Crystal record: TlAgPtF6 (P312)

This crystal was derived from RbAgPtF6 (P312) by replacing Rb by Tl.

VASP relaxed the cell in r2SCAN, with PBE PAW potentials (F, Ag, Pt, Tl_d), a 520 eV cutoff, Gaussian smearing of 0.02 eV. That geometry also served for the hybrid HSE06 (VASP). A copy was also relaxed with PBEsol (VASP).

Computing times, on virtual CPUs of a shared AMD EPYC server
Method | k-points | One run
r2SCAN (VASP) | 5×5×5 | 4 min on 2 CPUs
PBEsol (VASP) | 5×5×5 | 2.8 min on 1 CPU
TASK (VASP) | 5×5×5 | 7.1 min on 1 CPU
DD-r2SCANH (VASP) | 3×3×3 | 7.1 min on 12 CPUs
HSE06 (VASP) | 3×3×3 | 7.8 min on 12 CPUs
HSE06+BSE (VASP) | 5×5×5 | 20 min on 16 CPUs
One run is the wall time to compute the 9-atom cell from scratch, at fixed geometry with those k-points, plus any analysis of its bands, orbitals and charges, which differs between methods. One run of DD-r2SCANH (VASP) leaves out the run for its permittivity. Semilocal runs correct the energies, forces and stresses of HSE06 (VASP) for a coarse k-mesh, and a single run's time leaves them out. The time of a method with +BSE in its name includes its semilocal bands and screening, but not the run whose gap it borrows.

Spin-orbit coupling is left out of the properties listed below, though the crystal holds Pt and Tl. The HSE06 k-mesh is coarse, which can put its gap about 0.05 eV off.

data_TlAgPtF6
_symmetry_space_group_name_H-M 'P312'
_symmetry_Int_Tables_number 149
_cell_length_a 6.049
_cell_length_b 6.049
_cell_length_c 5.227
_cell_angle_alpha 90
_cell_angle_beta 90
_cell_angle_gamma 120
loop_
_atom_site_label
_atom_site_fract_x
_atom_site_fract_y
_atom_site_fract_z
F1 0.6604 0.0592 0.2949
Tl1 0 0 0
Ag1 0.3333 0.6667 0.5
Pt1 0.6667 0.3333 0.5

Property | Method and value
Band gap (eV) | r2SCAN gives 2.06, HSE06 gives 3.51, PBEsol gives 1.69
Formation energy (eV/atom) | r2SCAN gives −1.621, PBEsol gives −1.415
Volume per atom (Å³) | r2SCAN gives 18.40, PBEsol gives 18.33
Bulk modulus (GPa) | r2SCAN gives 26, PBEsol gives 26

In r2SCAN the gap is nearly direct; the valence edge is mainly Ag d and F p; the conduction edge is mainly Pt d and F p. The hybrid DD-r2SCANH in the program VASP disagrees on the band gap, giving 5.02 eV. TASK in the program GPAW has no result, as it didn't converge within the allowed steps. Excitons were added by the Bethe-Salpeter equation (HSE06+BSE, in VASP), on r2SCAN bands moved rigidly to the gap of HSE06. In tests, such excitons' binding energies lay 10 to 90% above those of published calculations. The ions are held still. In a polar crystal their screening weakens the real binding, at times severalfold if it is well under 1 eV. HSE06's gap is often 1 to 3 eV too narrow in a wide-gap crystal, and about 1 eV in a thin film, which puts the excitons too low by as much, and an index up to 15% too high. In HSE06+BSE, the lowest direct exciton's binding energy is 2.74 eV and the lowest bright exciton's energy is 2.16 eV. The binding energy counts from the smallest direct gap, and that exciton is dark or weak.

At 0 K, PBEsol finds a vibration that is very soft or unstable, though PBEsol in the program Quantum ESPRESSO finds no imaginary vibration at the zone centre.